Tetragonal Tm4Ni3Ga16 from first principles

The starting structure is that of Gd4Co3Ga16 (P4/mmm), with Gd replaced by Tm, and Co replaced by Ni.

VASP relaxed the atoms and the lattice in PBE, with PBE PAW potentials (Ni_pv, Ga_d, Tm_3), a 520 eV cutoff, Gaussian smearing of 0.1 eV and 5×5×3 k-points along the computed cell's own vectors. The spins are collinear and spin–orbit coupling is left out, so no moment has an orbital part. An atom's moment is the part within a sphere round it, so the atoms' moments needn't add up to the cell's.

Computing times, on virtual CPUs of a shared Intel Xeon server
Method | k-points | Work | Runs | Total CPU time
PBE (VASP) | 5×5×3 | 1 cell of 23 atoms, relaxed | 4 | 6 h
A total includes any relaxation, mostly from another method's geometry, and further runs for band edges, spin states, other properties or references, whose cells and meshes can differ.

The 4f electrons of Tm are frozen in the core, as in Tm³⁺, so no computed moment includes theirs. By Hund's rules the free ion has 7 μB, from spin and orbit together, and a crystal's field can lower that. The PBE formation energy is against the pure elements, each relaxed by the same method, and has no fitted corrections. In a test on known compounds, such values lay typically 0.05 eV per atom from measured enthalpies, and over 0.18 in one case of ten. It doesn't show whether the crystal is stable against other compounds.

The crystal is tetragonal, P4/mmm (No. 123), with a = 6.053 Å, c = 10.944 Å. These and the sites are of the conventional cell, and the computed one has 23 atoms.

Element | Site | Position | Spin moment in PBE, without the 4f electrons of Tm (μB)
Ni | 1c | 1/2, 1/2, 0 | 0.00
Ni | 2e | 0, 1/2, 1/2 | 0.00
Ga | 2h | 1/2, 1/2, 0.2238 | 0.00
Ga | 2g | 0, 0, 0.1981 | 0.00
Ga | 4j | 0.2187, 0.2187, 0 | 0.00
Ga | 8r | 0.2464, 0.2464, 0.3804 | 0.00
Tm | 4i | 0, 1/2, 0.1920 | 0.00

Property | Method and value
Net spin moment of the 23-atom cell, without the 4f electrons of Tm | PBE gives 0.00 μB
Formation energy | PBE gives −0.490 eV/atom
Volume | PBE gives 17.44 Å³ per atom

In PBE the state given has no atom with a moment of 0.1 μB or more, and no gap or one of under 0.1 eV. Its spins started with sizes of 1.5 μB on Ni. The crystal was first relaxed from a start with parallel spins, and two other patterns of signs were then tried at that geometry. Both ended with much the same moments as the first. An order that wasn't tried may lie lower. The relaxation kept the symmetry of the atoms and their starting spins. Any distortions of under 0.02 Å were then averaged out.